Crystal record: SrGaSi (Pmna)

This crystal was derived from SrSi2 (I41/amd) by making a 2 + 2 superlattice of Si and Ga (100) planes.

How was it computed?
VASP relaxed the cell in r2SCAN, with PBE PAW potentials (Si, Ga_d, Sr_sv), a 450 eV cutoff, Gaussian smearing of 0.1 eV. A copy was also relaxed with PBE (VASP) and the machine-learned potential PET-OMat-S.

Computing times, on virtual CPUs of a shared server
Method | k-points | One run
r2SCAN (VASP) | 7×3×2 | 3.6 min on 16 CPUs
PBE (VASP) | 7×3×2 | 3.3 min on 8 CPUs
PET-OMat-S | n/a | under 1 s on 1 CPU
One run is the wall time to compute the 24-atom cell from scratch, at fixed geometry with those k-points, plus any analysis of its bands, orbitals and charges, which differs between methods.

The density of states is a broadened average over interpolated bands, and can be 20% or more from the value at the Fermi level itself.

Where are the atoms?
data_SrGaSi
_symmetry_space_group_name_H-M 'Pmna'
_symmetry_Int_Tables_number 53
_cell_length_a 4.467
_cell_length_b 8.775
_cell_length_c 14.573
_cell_angle_alpha 90
_cell_angle_beta 90
_cell_angle_gamma 90
loop_
_atom_site_label
_atom_site_fract_x
_atom_site_fract_y
_atom_site_fract_z
Ga1 0 0.1254 0.0403
Si1 0 0.627 0.0469
Ga2 0 0.1368 0.2099
Si2 0 0.6215 0.2084
Sr1 0 0.1297 0.6298
Sr2 0 0.3823 0.3798

What does the calculation predict?
Formation energy (eV/atom): r2SCAN gives −0.482, PBE gives −0.413, PET-OMat-S gives −0.416
Volume per atom (Å³): r2SCAN gives 23.80, PBE gives 24.30, PET-OMat-S gives 24.14
Bulk modulus (GPa): PET-OMat-S gives 48
Density of states within 0.4 eV of E_F (states/eV per atom): r2SCAN gives 0.40, PBE gives 0.45

It has no band gap in r2SCAN, and the states at the Fermi level are mainly Ga p, Sr d and Si p.

What has been measured?
A sample of this composition has been made, with a cell that fits P6/mmm (Imai et al., 2002).

What is known of its stability?
At 0 K, PET-OMat-S finds no imaginary vibration in a supercell of 48 atoms.